Relaxed structures: IrZnGa4

One point defect at a time was put into IrZnGa4: Zn vacancy; Zn-on-Ga antisite; Ir vacancy. The perfect cell has 24 atoms. Its lattice was held, and the atoms relaxed.

A neutral Zn vacancy in IrZnGa4 (I4/mcm), 24-atom cell, relaxed in r2SCAN:
{"group": "P4/m", "cell": {"a": 6.321, "c": 9.865}, "sites": [["Ga", "8l", 0.1458, 0.6422, 0.353], ["Ga", "8l", 0.1614, 0.3205, 0.1326], ["Ir", "2g", 0, 0, 0.2523], ["Ir", "2h", 0.5, 0.5, 0.2488], ["Zn", "1b", 0, 0, 0.5], ["Zn", "1c", 0.5, 0.5, 0], ["Zn", "1d", 0.5, 0.5, 0.5]]}

A neutral Zn vacancy in IrZnGa4 (I4/mcm), 24-atom cell, relaxed in PBEsol:
{"group": "P4/m", "cell": {"a": 6.254, "c": 9.924}, "sites": [["Ga", "8l", 0.1471, 0.6436, 0.3571], ["Ga", "8l", 0.1604, 0.3216, 0.132], ["Ir", "2g", 0, 0, 0.2526], ["Ir", "2h", 0.5, 0.5, 0.2484], ["Zn", "1b", 0, 0, 0.5], ["Zn", "1c", 0.5, 0.5, 0], ["Zn", "1d", 0.5, 0.5, 0.5]]}

A neutral Zn vacancy in IrZnGa4 (I4/mcm), 24-atom cell, relaxed in r2SCAN+SOC:
{"group": "P4/m", "cell": {"a": 6.318, "c": 9.869}, "sites": [["Ga", "8l", 0.1455, 0.642, 0.351], ["Ga", "8l", 0.1596, 0.3218, 0.1322], ["Ir", "2g", 0, 0, 0.2527], ["Ir", "2h", 0.5, 0.5, 0.249], ["Zn", "1b", 0, 0, 0.5], ["Zn", "1c", 0.5, 0.5, 0], ["Zn", "1d", 0.5, 0.5, 0.5]]}

A neutral Zn-on-Ga antisite in IrZnGa4 (I4/mcm), 24-atom cell, relaxed in r2SCAN:
24
Lattice="0 6.3206 0 6.3206 0 0 0 0 -9.865" pbc="T T T"
Zn 3.07 3.172 -9.86
Zn 0.012 6.23 -9.86
Ga 2.188 0.939 -8.472
Ga 5.295 2.134 -8.508
Zn 0.985 4.146 -8.51
Ga 4.099 5.348 -8.472
Ir 6.289 0.03 -7.39
Ir 3.19 3.129 -7.39
Ga 0.943 2.255 -6.362
Ga 5.416 4.104 -6.362
Ga 2.185 5.346 -6.363
Ga 4.084 0.924 -6.286
Zn 0.019 0.021 -4.928
Zn 3.181 3.18 -4.928
Ga 4.125 0.965 -3.505
Ga 0.971 2.226 -3.527
Ga 5.386 4.131 -3.527
Ga 2.227 5.387 -3.528
Ir 0.016 0.026 -2.462
Ir 3.186 3.176 -2.462
Ga 2.222 0.954 -1.388
Ga 5.38 2.22 -1.355
Ga 0.94 4.1 -1.413
Ga 4.115 5.383 -1.388

A neutral Zn-on-Ga antisite in IrZnGa4 (I4/mcm), 24-atom cell, relaxed in PBEsol:
24
Lattice="0 6.2541 0 6.2541 0 0 0 0 -9.9235" pbc="T T T"
Zn 3.046 3.143 -9.916
Zn 0.016 6.173 -9.916
Ga 5.256 2.129 -8.578
Zn 0.979 4.106 -8.567
Ga 2.172 0.936 -8.541
Ga 4.063 5.299 -8.541
Ir 6.231 0.034 -7.433
Ir 3.161 3.104 -7.433
Ga 0.943 2.227 -6.377
Ga 5.354 4.07 -6.377
Ga 2.164 5.292 -6.378
Ga 4.049 0.922 -6.311
Zn 0.016 0.019 -4.956
Zn 3.146 3.143 -4.956
Ga 4.076 0.949 -3.559
Ga 0.956 2.196 -3.57
Ga 5.323 4.083 -3.57
Ga 2.196 5.323 -3.571
Ir 0.007 0.016 -2.475
Ir 3.143 3.134 -2.475
Ga 2.192 0.943 -1.379
Ga 5.31 2.183 -1.352
Ga 0.926 4.053 -1.395
Ga 4.07 5.319 -1.379

A neutral Zn-on-Ga antisite in IrZnGa4 (I4/mcm), 24-atom cell, relaxed in r2SCAN+SOC:
24
Lattice="0 6.3183 0 6.3183 0 0 0 0 -9.869" pbc="T T T"
Zn 3.067 3.171 -9.865
Zn 0.012 6.226 -9.865
Ga 2.185 0.94 -8.478
Ga 5.282 2.122 -8.515
Zn 0.995 4.154 -8.51
Ga 4.099 5.344 -8.478
Ir 6.287 0.032 -7.393
Ir 3.191 3.128 -7.393
Ga 0.942 2.257 -6.371
Ga 5.416 4.101 -6.371
Ga 2.19 5.349 -6.364
Ga 4.078 0.919 -6.29
Zn 0.017 0.019 -4.931
Zn 3.178 3.177 -4.931
Ga 4.123 0.964 -3.498
Ga 0.968 2.227 -3.525
Ga 5.386 4.127 -3.525
Ga 2.228 5.387 -3.523
Ir 0.017 0.026 -2.463
Ir 3.185 3.177 -2.463
Ga 2.218 0.958 -1.389
Ga 5.38 2.221 -1.352
Ga 0.938 4.097 -1.415
Ga 4.117 5.377 -1.389

A neutral Ir vacancy in IrZnGa4 (I4/mcm), 24-atom cell, relaxed in r2SCAN:
{"group": "P422", "cell": {"a": 6.321, "c": 9.865}, "sites": [["Ga", "8p", 0.146, 0.3493, 0.8915], ["Ga", "8p", 0.152, 0.3465, 0.6109], ["Ir", "1a", 0, 0, 0], ["Ir", "1c", 0.5, 0.5, 0], ["Ir", "1d", 0.5, 0.5, 0.5], ["Zn", "2g", 0, 0, 0.2681], ["Zn", "2h", 0.5, 0.5, 0.2483]]}

A neutral Ir vacancy in IrZnGa4 (I4/mcm), 24-atom cell, relaxed in PBEsol:
{"group": "P422", "cell": {"a": 6.254, "c": 9.924}, "sites": [["Ga", "8p", 0.1464, 0.3493, 0.8897], ["Ga", "8p", 0.1514, 0.3445, 0.6113], ["Ir", "1a", 0, 0, 0], ["Ir", "1c", 0.5, 0.5, 0], ["Ir", "1d", 0.5, 0.5, 0.5], ["Zn", "2g", 0, 0, 0.266], ["Zn", "2h", 0.5, 0.5, 0.2487]]}

A neutral Ir vacancy in IrZnGa4 (I4/mcm), 24-atom cell, relaxed in r2SCAN+SOC:
{"group": "P422", "cell": {"a": 6.318, "c": 9.869}, "sites": [["Ga", "8p", 0.1461, 0.3493, 0.8916], ["Ga", "8p", 0.152, 0.3465, 0.6108], ["Ir", "1a", 0, 0, 0], ["Ir", "1c", 0.5, 0.5, 0], ["Ir", "1d", 0.5, 0.5, 0.5], ["Zn", "2g", 0, 0, 0.2682], ["Zn", "2h", 0.5, 0.5, 0.2483]]}
